CsMgH2F (P4/mmm)

CsMgH2F was modelled from CsCaH2F (P4/mmm) by replacing Ca by Mg.

How was it computed?
We optimised the atoms and lattice with plane-wave r2SCAN in our DFT code, keeping the symmetry. We then ran the hybrid HSE06 (VASP) on the result. For comparison we relaxed it with PBEsol (our DFT code).

Computing times, on virtual CPUs of a shared AMD EPYC server
Method | k-points | One run
r2SCAN (our DFT code) | 6×6×6 | 13 s on 1 CPU
PBEsol (our DFT code) | 6×6×6 | 11 s on 1 CPU
r2SCAN+D3(BJ)-ATM (our DFT code) | 6×6×6 | 10 s on 1 CPU
DD-PBE0 (our DFT code) | 4×4×4 | 18 s on 1 CPU
HSE06 (VASP) | 4×4×4 | not given
RPA@r2SCAN (VASP) | n/a | not given
One run is the wall time to compute the 5-atom cell from scratch, at fixed geometry with those k-points, plus any analysis of its bands, orbitals and charges, which differs between methods. One run of DD-PBE0 (our DFT code) leaves out the run for its permittivity. Semilocal runs correct the energies, forces and stresses of HSE06 (VASP) for a coarse k-mesh, and a single run's time leaves them out. The RPA's time for a cell covers about twenty starts of its program, on the primitive cell and several k-meshes, which count as one run.

The HSE06 k-mesh is coarse, which can put its gap about 0.05 eV off.

Where are the atoms?
data_CsMgH2F
_symmetry_space_group_name_H-M 'P4/mmm'
_symmetry_Int_Tables_number 123
_cell_length_a 4.253
_cell_length_b 4.253
_cell_length_c 4.181
_cell_angle_alpha 90
_cell_angle_beta 90
_cell_angle_gamma 90
loop_
_atom_site_label
_atom_site_fract_x
_atom_site_fract_y
_atom_site_fract_z
H1 0 0.5 0.5
F1 0.5 0.5 0
Mg1 0.5 0.5 0.5
Cs1 0 0 0

Mg has 2 F at 2.09 and 4 H at 2.13 Å.

What does the calculation predict?
Property | r2SCAN | HSE06 | PBEsol
Band gap (eV) | 2.85 | 3.25 | 2.09
Formation energy (eV/atom) | −1.321 | n/a | −1.221
Volume per atom (Å³) | 15.13 | n/a | 14.77
Mean static permittivity | 11.7 | n/a | 10.8
Bulk modulus (GPa) | n/a | n/a | 44
Harmonic-mean electron mass (m_e) | 0.406 | 0.388 | 0.380

In r2SCAN the gap is indirect; the valence edge is mainly H s. The hybrid DD-PBE0 in our DFT code disagrees on the band gap, giving 4.48 eV. Local-orbital optB88-vdW in the program CP2K has no result, as it failed a test of convergence. The cohesive energies that follow leave out zero-point motion and spin-orbit coupling. Auxiliary-field quantum Monte Carlo (AFQMC, in our DFT code with VASP) gives a cohesive energy of 2.94 ± 0.05 eV/atom at the r2SCAN geometry, while PBEsol gives 2.91, r2SCAN gives 2.91, Hartree-Fock gives 2.04 and the RPA on Hartree-Fock's orbitals gives 2.75.

What is known of its stability?
At 0 K, r2SCAN finds no imaginary vibration at the zone centre. The RPA's numerical error is about 5 meV per atom in a crystal with a clear gap and 15 in one without, or at times three times that, so it doesn't resolve smaller differences. In RPA@r2SCAN (VASP), at the r2SCAN geometry, this crystal's formation energy from the elements is −1.337 eV/atom.